Relaxed structures: KB6

In KB6, every B atom was replaced by Al, P, Ga or In. Each began in the structure of KB6, and the atoms and the lattice relaxed within its symmetry.

KB6 (Pm-3m), relaxed in r2SCAN (our DFT code):
{"group": "Pm-3m", "cell": {"a": 4.211}, "sites": [["B", "6f", 0.1992, 0.5, 0.5], ["K", "1a", 0, 0, 0]]}

KB6 (Pm-3m), relaxed in PBEsol (our DFT code):
{"group": "Pm-3m", "cell": {"a": 4.2}, "sites": [["B", "6f", 0.1992, 0.5, 0.5], ["K", "1a", 0, 0, 0]]}

KB6 (Pm-3m), relaxed in LDA (GPAW):
{"group": "Pm-3m", "cell": {"a": 4.159}, "sites": [["B", "6f", 0.1993, 0.5, 0.5], ["K", "1a", 0, 0, 0]]}

KB6 (Pm-3m), relaxed in N12 (VASP):
{"group": "Pm-3m", "cell": {"a": 4.198}, "sites": [["B", "6f", 0.1975, 0.5, 0.5], ["K", "1a", 0, 0, 0]]}

KB6 (Pm-3m), relaxed in HSE06 (our DFT code):
{"group": "Pm-3m", "cell": {"a": 4.207}, "sites": [["B", "6f", 0.199, 0.5, 0.5], ["K", "1a", 0, 0, 0]]}

KAl6 (Pm-3m), unstable to distortion according to a learned potential, relaxed in PBEsol (our DFT code):
{"group": "Pm-3m", "cell": {"a": 6.232}, "sites": [["Al", "6f", 0.1995, 0.5, 0.5], ["K", "1a", 0, 0, 0]]}

KAl6 (Pm-3m), unstable to distortion according to a learned potential, relaxed in LDA (GPAW):
{"group": "Pm-3m", "cell": {"a": 6.174}, "sites": [["Al", "6f", 0.1995, 0.5, 0.5], ["K", "1a", 0, 0, 0]]}

KAl6 (Pm-3m), unstable to distortion according to a learned potential, relaxed in N12 (VASP):
{"group": "Pm-3m", "cell": {"a": 6.172}, "sites": [["Al", "6f", 0.1996, 0.5, 0.5], ["K", "1a", 0, 0, 0]]}

KAl6 (Pm-3m), unstable to distortion according to a learned potential, relaxed in HSE06 (our DFT code):
{"group": "Pm-3m", "cell": {"a": 6.242}, "sites": [["Al", "6f", 0.1995, 0.5, 0.5], ["K", "1a", 0, 0, 0]]}

KP6 (Pm-3m), unstable to distortion according to a learned potential, relaxed in PBEsol (our DFT code):
{"group": "Pm-3m", "cell": {"a": 5.853}, "sites": [["K", "1a", 0, 0, 0], ["P", "6f", 0.1711, 0.5, 0.5]]}

KP6 (Pm-3m), unstable to distortion according to a learned potential, relaxed in LDA (GPAW):
{"group": "Pm-3m", "cell": {"a": 5.796}, "sites": [["K", "1a", 0, 0, 0], ["P", "6f", 0.1725, 0.5, 0.5]]}

KP6 (Pm-3m), unstable to distortion according to a learned potential, relaxed in N12 (VASP):
{"group": "Pm-3m", "cell": {"a": 5.674}, "sites": [["K", "1a", 0, 0, 0], ["P", "6f", 0.1767, 0.5, 0.5]]}

KP6 (Pm-3m), unstable to distortion according to a learned potential, relaxed in HSE06 (our DFT code):
{"group": "Pm-3m", "cell": {"a": 6.152}, "sites": [["K", "1a", 0, 0, 0], ["P", "6f", 0.1583, 0.5, 0.5]]}

KGa6 (Pm-3m), unstable to distortion according to a learned potential, relaxed in PBEsol (our DFT code):
{"group": "Pm-3m", "cell": {"a": 5.994}, "sites": [["Ga", "6f", 0.1959, 0.5, 0.5], ["K", "1a", 0, 0, 0]]}

KGa6 (Pm-3m), unstable to distortion according to a learned potential, relaxed in LDA (GPAW):
{"group": "Pm-3m", "cell": {"a": 5.953}, "sites": [["Ga", "6f", 0.1956, 0.5, 0.5], ["K", "1a", 0, 0, 0]]}

KGa6 (Pm-3m), unstable to distortion according to a learned potential, relaxed in N12 (VASP):
{"group": "Pm-3m", "cell": {"a": 6.028}, "sites": [["Ga", "6f", 0.1962, 0.5, 0.5], ["K", "1a", 0, 0, 0]]}

KGa6 (Pm-3m), unstable to distortion according to a learned potential, relaxed in HSE06 (our DFT code):
{"group": "Pm-3m", "cell": {"a": 6.04}, "sites": [["Ga", "6f", 0.1958, 0.5, 0.5], ["K", "1a", 0, 0, 0]]}

KIn6 (Pm-3m), unstable to distortion according to a learned potential, relaxed in PBEsol (our DFT code):
{"group": "Pm-3m", "cell": {"a": 6.86}, "sites": [["In", "6f", 0.1962, 0.5, 0.5], ["K", "1a", 0, 0, 0]]}

KIn6 (Pm-3m), unstable to distortion according to a learned potential, relaxed in LDA (GPAW):
{"group": "Pm-3m", "cell": {"a": 6.739}, "sites": [["In", "6f", 0.196, 0.5, 0.5], ["K", "1a", 0, 0, 0]]}

KIn6 (Pm-3m), unstable to distortion according to a learned potential, relaxed in N12 (VASP):
{"group": "Pm-3m", "cell": {"a": 6.916}, "sites": [["In", "6f", 0.1965, 0.5, 0.5], ["K", "1a", 0, 0, 0]]}

KIn6 (Pm-3m), unstable to distortion according to a learned potential, relaxed in HSE06 (our DFT code):
{"group": "Pm-3m", "cell": {"a": 6.896}, "sites": [["In", "6f", 0.1959, 0.5, 0.5], ["K", "1a", 0, 0, 0]]}
